Relaxed structures: In7P6Sb

In In7P6Sb, every In atom was replaced by Al or Ga. Each began in the structure of In7P6Sb, and the atoms and the lattice relaxed within its symmetry.

In7P6Sb (R3m), relaxed in r2SCAN+D4:
{"group": "R3m", "cell": {"a": 4.223, "c": 72.677}, "sites": [["In", "3a", 0, 0, 0.1389], ["In", "3a", 0, 0, 0.2869], ["In", "3a", 0, 0, 0.4261], ["In", "3a", 0, 0, 0.5739], ["In", "3a", 0, 0, 0.713], ["In", "3a", 0, 0, 0.8608], ["In", "3a", 0, 0, 0], ["P", "3a", 0, 0, 0.104], ["P", "3a", 0, 0, 0.2518], ["P", "3a", 0, 0, 0.391], ["P", "3a", 0, 0, 0.5387], ["P", "3a", 0, 0, 0.6779], ["P", "3a", 0, 0, 0.9648], ["Sb", "3a", 0, 0, 0.8221]]}

In7P6Sb (R3m), relaxed in HISS:
{"group": "R3m", "cell": {"a": 4.206, "c": 72.317}, "sites": [["In", "3a", 0, 0, 0], ["In", "3a", 0, 0, 0.1394], ["In", "3a", 0, 0, 0.2869], ["In", "3a", 0, 0, 0.4262], ["In", "3a", 0, 0, 0.5738], ["In", "3a", 0, 0, 0.7131], ["In", "3a", 0, 0, 0.861], ["P", "3a", 0, 0, 0.0352], ["P", "3a", 0, 0, 0.3221], ["P", "3a", 0, 0, 0.4614], ["P", "3a", 0, 0, 0.609], ["P", "3a", 0, 0, 0.7483], ["P", "3a", 0, 0, 0.8959], ["Sb", "3a", 0, 0, 0.178]]}

Al7P6Sb (R3m), relaxed in HSE06:
{"group": "R3m", "cell": {"a": 3.936, "c": 67.715}, "sites": [["Al", "3a", 0, 0, 0], ["Al", "3a", 0, 0, 0.1389], ["Al", "3a", 0, 0, 0.2871], ["Al", "3a", 0, 0, 0.426], ["Al", "3a", 0, 0, 0.5741], ["Al", "3a", 0, 0, 0.713], ["Al", "3a", 0, 0, 0.8614], ["P", "3a", 0, 0, 0.0351], ["P", "3a", 0, 0, 0.3221], ["P", "3a", 0, 0, 0.461], ["P", "3a", 0, 0, 0.6092], ["P", "3a", 0, 0, 0.748], ["P", "3a", 0, 0, 0.8963], ["Sb", "3a", 0, 0, 0.1779]]}

Al7P6Sb (R3m), relaxed in HISS:
{"group": "R3m", "cell": {"a": 3.923, "c": 67.503}, "sites": [["Al", "3a", 0, 0, 0.1387], ["Al", "3a", 0, 0, 0.287], ["Al", "3a", 0, 0, 0.4259], ["Al", "3a", 0, 0, 0.574], ["Al", "3a", 0, 0, 0.7129], ["Al", "3a", 0, 0, 0.8611], ["Al", "3a", 0, 0, 0], ["P", "3a", 0, 0, 0.1038], ["P", "3a", 0, 0, 0.252], ["P", "3a", 0, 0, 0.3909], ["P", "3a", 0, 0, 0.539], ["P", "3a", 0, 0, 0.6779], ["P", "3a", 0, 0, 0.9649], ["Sb", "3a", 0, 0, 0.8221]]}

Ga7P6Sb (R3m), relaxed in r2SCAN+D4:
{"group": "R3m", "cell": {"a": 3.905, "c": 67.142}, "sites": [["Ga", "3a", 0, 0, 0], ["Ga", "3a", 0, 0, 0.1391], ["Ga", "3a", 0, 0, 0.287], ["Ga", "3a", 0, 0, 0.4261], ["Ga", "3a", 0, 0, 0.5739], ["Ga", "3a", 0, 0, 0.713], ["Ga", "3a", 0, 0, 0.8613], ["P", "3a", 0, 0, 0.0351], ["P", "3a", 0, 0, 0.3221], ["P", "3a", 0, 0, 0.4612], ["P", "3a", 0, 0, 0.609], ["P", "3a", 0, 0, 0.7481], ["P", "3a", 0, 0, 0.896], ["Sb", "3a", 0, 0, 0.1782]]}

Ga7P6Sb (R3m), held on the lattice of In7P6Sb, relaxed in HSE06:
{"group": "R3m", "cell": {"a": 4.233, "c": 72.825}, "sites": [["Ga", "3a", 0, 0, 0.1387], ["Ga", "3a", 0, 0, 0.2871], ["Ga", "3a", 0, 0, 0.4259], ["Ga", "3a", 0, 0, 0.5741], ["Ga", "3a", 0, 0, 0.7129], ["Ga", "3a", 0, 0, 0.861], ["Ga", "3a", 0, 0, 0], ["P", "3a", 0, 0, 0.1041], ["P", "3a", 0, 0, 0.2522], ["P", "3a", 0, 0, 0.3911], ["P", "3a", 0, 0, 0.5391], ["P", "3a", 0, 0, 0.6781], ["P", "3a", 0, 0, 0.9652], ["Sb", "3a", 0, 0, 0.8207]]}

Ga7P6Sb (R3m), held on the lattice of In7P6Sb, relaxed in HISS:
{"group": "R3m", "cell": {"a": 4.205, "c": 72.322}, "sites": [["Ga", "3a", 0, 0, 0.1388], ["Ga", "3a", 0, 0, 0.287], ["Ga", "3a", 0, 0, 0.4259], ["Ga", "3a", 0, 0, 0.574], ["Ga", "3a", 0, 0, 0.7129], ["Ga", "3a", 0, 0, 0.8609], ["Ga", "3a", 0, 0, 0], ["P", "3a", 0, 0, 0.1041], ["P", "3a", 0, 0, 0.2521], ["P", "3a", 0, 0, 0.3911], ["P", "3a", 0, 0, 0.539], ["P", "3a", 0, 0, 0.6781], ["P", "3a", 0, 0, 0.9651], ["Sb", "3a", 0, 0, 0.8207]]}
